Crystal record: TaWTi2C4 (C2/m)

This crystal was modelled from ZrWV2C4 (C2/m; itself made from VTaC2 by substitution) by replacing Zr by Ta, then replacing V by Ti.

How was it computed?
We optimised the atoms and lattice with plane-wave PBEsol, keeping the symmetry. For comparison we relaxed it with the machine-learned potential PET-OMat-S and r2SCAN.

Computing times, on virtual CPUs of a shared AMD EPYC server
Method | k-points | One run
PBEsol | 12×12×7 | 66 s on 1 CPU
r2SCAN | 12×12×7 | 55 s on 1 CPU
HSE06 | 10×10×6 | 52 s on 6 CPUs
PET-OMat-S | n/a | under 1 s on 1 CPU
PBEsol+DMFT (w2dynamics) | 12×6×12 | not given
One run is the wall time to compute the 8-atom cell from scratch, at fixed geometry with those k-points, plus any analysis of its bands, orbitals and charges, which differs between methods. DMFT's k-points and times are for primitive cells, which can have fewer atoms, and one run covers its bands and all the iterations of its loop.

The formation energy's elemental references include diamond-cubic C. The density of states is a broadened average over interpolated bands, and can be 20% or more from the value at the Fermi level itself.

Where are the atoms?
The crystal is monoclinic (C2/m). Its primitive cell in JSON:
{"lattice_angstrom": [[5.0962, -1.5332, 0.0126], [5.0962, 1.5332, 0.0126], [-0.9351, 0.0, 5.2288]], "species": ["C", "C", "C", "C", "Ti", "Ti", "Ta", "W"], "fractional": [[0.6269, 0.6269, 0.3728], [0.3731, 0.3731, 0.6272], [0.1262, 0.1262, 0.8786], [0.8738, 0.8738, 0.1214], [0.7493, 0.7493, 0.7505], [0.2507, 0.2507, 0.2495], [0.0, 0.0, 0.5], [0.5, 0.5, 0.0]]}

What is known of its stability?
At 0 K, PBEsol finds no imaginary vibration at the zone centre.

What does the calculation predict?
Formation energy (eV/atom): PBEsol gives −0.691, PET-OMat-S gives −0.638, r2SCAN gives −0.754
Volume per atom (Å³): PBEsol gives 10.22, PET-OMat-S gives 10.52, r2SCAN gives 10.41
Bulk modulus (GPa): PBEsol gives 315, PET-OMat-S gives 288
Density of states at E_F (states/eV per atom): PBEsol gives 0.34, r2SCAN gives 0.33

It has no band gap in PBEsol. It has none in HSE06 either. Dynamical mean-field theory (PBEsol+DMFT in w2dynamics; U = 3.7 eV and J = 0.57 eV on Ti d) describes the paramagnet at 600 K. Such results depend on U and J. The paramagnet is a Fermi liquid. It has a mass enhancement of 1.0 and no large unscreened d moment.